Relaxed structures: Ni2PAsS2

Biaxial strain was applied to Ni2PAsS2 in the (001) plane. Positive strain is tensile. The atoms and the rest of the lattice relaxed, so that the only stress is the imposed one.

Ni2PAsS2 (P21), -2% biaxial strain in the (001) plane, relaxed in PBE (VASP):
{"group": "P2_1", "cell": {"a": 5.516, "b": 5.519, "c": 5.715, "beta": 90.2}, "sites": [["As", "2a", 0.3798, 0.119, 0.6296], ["Ni", "2a", 0.0069, 0.4997, 0.2391], ["Ni", "2a", 0.4934, 0.0033, 0.2404], ["P", "2a", 0.1112, 0.8853, 0.1354], ["S", "2a", 0.1117, 0.6107, 0.6426], ["S", "2a", 0.3837, 0.3821, 0.1293]]}

Ni2PAsS2 (P21), -1% biaxial strain in the (001) plane, relaxed in PBE (VASP):
{"group": "P2_1", "cell": {"a": 5.572, "b": 5.576, "c": 5.674, "beta": 90.2}, "sites": [["As", "2a", 0.3795, 0.1189, 0.6307], ["Ni", "2a", 0.0072, 0.5008, 0.24], ["Ni", "2a", 0.4928, 0.0026, 0.2403], ["P", "2a", 0.1112, 0.886, 0.1358], ["S", "2a", 0.1115, 0.6098, 0.642], ["S", "2a", 0.3837, 0.3819, 0.1302]]}

Ni2PAsS2 (P21), +1% biaxial strain in the (001) plane, relaxed in PBE (VASP):
{"group": "P2_1", "cell": {"a": 5.602, "b": 5.688, "c": 5.685, "beta": 90.19}, "sites": [["As", "2a", 0.3672, 0.3818, 0.6207], ["Ni", "2a", 0.2401, 0.9989, 0.4912], ["Ni", "2a", 0.2408, 0.4968, 0.0074], ["P", "2a", 0.1368, 0.112, 0.1109], ["S", "2a", 0.132, 0.6183, 0.384], ["S", "2a", 0.359, 0.8921, 0.8894]]}

Ni2PAsS2 (P21), +2% biaxial strain in the (001) plane, relaxed in PBE (VASP):
{"group": "P2_1", "cell": {"a": 5.571, "b": 5.745, "c": 5.741, "beta": 90.16}, "sites": [["As", "2a", 0.3661, 0.3823, 0.6208], ["Ni", "2a", 0.2399, 0.9998, 0.49], ["Ni", "2a", 0.2408, 0.4955, 0.0075], ["P", "2a", 0.1373, 0.1109, 0.1106], ["S", "2a", 0.1328, 0.6183, 0.3844], ["S", "2a", 0.3595, 0.8932, 0.89]]}

Ni2PAsS2 (P21), +2% biaxial strain in the (001) plane, other dimensions held, relaxed in PBE (VASP):
{"group": "P2_1", "cell": {"a": 5.636, "b": 5.745, "c": 5.741, "beta": 90.21}, "sites": [["As", "2a", 0.3663, 0.3828, 0.62], ["Ni", "2a", 0.2399, 0.4956, 0.0071], ["Ni", "2a", 0.2402, 0.9997, 0.4899], ["P", "2a", 0.1375, 0.1108, 0.1099], ["S", "2a", 0.1324, 0.6178, 0.3847], ["S", "2a", 0.3588, 0.8933, 0.8904]]}
